Relaxed structures: Rb2S

A uniaxial stress strained Rb2S along [001]. Positive strain is tensile. The atoms and the rest of the lattice relaxed, so that the only stress is the imposed one.

Rb2S (Fm-3m), relaxed in PBE+D4 (VASP):
{"group": "Fm-3m", "cell": {"a": 7.772}, "sites": [["Rb", "8c", 0.25, 0.25, 0.25], ["S", "4a", 0, 0, 0]]}

Rb2S (Fm-3m), relaxed in PW91 (SIESTA):
{"group": "Fm-3m", "cell": {"a": 7.8}, "sites": [["Rb", "8c", 0.25, 0.25, 0.25], ["S", "4a", 0, 0, 0]]}

Rb2S (Fm-3m), +0.75% uniaxial strain along [001], relaxed in r2SCAN (VASP):
{"group": "I4/mmm", "cell": {"a": 5.485, "c": 7.832}, "sites": [["Rb", "4d", 0, 0.5, 0.25], ["S", "2a", 0, 0, 0]]}

Rb2S (Fm-3m), +0.75% uniaxial strain along [001], relaxed in PBEsol (Quantum ESPRESSO):
{"group": "I4/mmm", "cell": {"a": 5.395, "c": 7.702}, "sites": [["Rb", "4d", 0, 0.5, 0.25], ["S", "2a", 0, 0, 0]]}

Rb2S (Fm-3m), +0.75% uniaxial strain along [001], relaxed in PW91 (SIESTA):
{"group": "I4/mmm", "cell": {"a": 5.505, "c": 7.857}, "sites": [["Rb", "4d", 0, 0.5, 0.25], ["S", "2a", 0, 0, 0]]}

Rb2S (Fm-3m), +1.5% uniaxial strain along [001], relaxed in r2SCAN (VASP):
{"group": "I4/mmm", "cell": {"a": 5.474, "c": 7.89}, "sites": [["Rb", "4d", 0, 0.5, 0.25], ["S", "2a", 0, 0, 0]]}

Rb2S (Fm-3m), +1.5% uniaxial strain along [001], relaxed in PBEsol (Quantum ESPRESSO):
{"group": "I4/mmm", "cell": {"a": 5.384, "c": 7.759}, "sites": [["Rb", "4d", 0, 0.5, 0.25], ["S", "2a", 0, 0, 0]]}

Rb2S (Fm-3m), +1.5% uniaxial strain along [001], relaxed in PW91 (SIESTA):
{"group": "I4/mmm", "cell": {"a": 5.495, "c": 7.916}, "sites": [["Rb", "4d", 0, 0.5, 0.25], ["S", "2a", 0, 0, 0]]}

Rb2S (Fm-3m), +2.25% uniaxial strain along [001], relaxed in r2SCAN (VASP):
{"group": "I4/mmm", "cell": {"a": 5.463, "c": 7.949}, "sites": [["Rb", "4d", 0, 0.5, 0.25], ["S", "2a", 0, 0, 0]]}

Rb2S (Fm-3m), +2.25% uniaxial strain along [001], relaxed in PBEsol (Quantum ESPRESSO):
{"group": "I4/mmm", "cell": {"a": 5.374, "c": 7.816}, "sites": [["Rb", "4d", 0, 0.5, 0.25], ["S", "2a", 0, 0, 0]]}

Rb2S (Fm-3m), +2.25% uniaxial strain along [001], relaxed in PBE+D4 (VASP):
{"group": "I4/mmm", "cell": {"a": 5.466, "c": 7.947}, "sites": [["Rb", "4d", 0, 0.5, 0.25], ["S", "2a", 0, 0, 0]]}

Rb2S (Fm-3m), +2.25% uniaxial strain along [001], relaxed in PW91 (SIESTA):
{"group": "I4/mmm", "cell": {"a": 5.484, "c": 7.974}, "sites": [["Rb", "4d", 0, 0.5, 0.25], ["S", "2a", 0, 0, 0]]}

Rb2S (Fm-3m), +2.25% uniaxial strain along [001], other dimensions held, relaxed in r2SCAN (VASP):
{"group": "I4/mmm", "cell": {"a": 5.497, "c": 7.949}, "sites": [["Rb", "4d", 0, 0.5, 0.25], ["S", "2a", 0, 0, 0]]}

Rb2S (Fm-3m), +2.25% uniaxial strain along [001], other dimensions held, relaxed in PBEsol (Quantum ESPRESSO):
{"group": "I4/mmm", "cell": {"a": 5.405, "c": 7.816}, "sites": [["Rb", "4d", 0, 0.5, 0.25], ["S", "2a", 0, 0, 0]]}

Rb2S (Fm-3m), +2.25% uniaxial strain along [001], other dimensions held, relaxed in PW91 (SIESTA):
{"group": "I4/mmm", "cell": {"a": 5.515, "c": 7.974}, "sites": [["Rb", "4d", 0, 0.5, 0.25], ["S", "2a", 0, 0, 0]]}
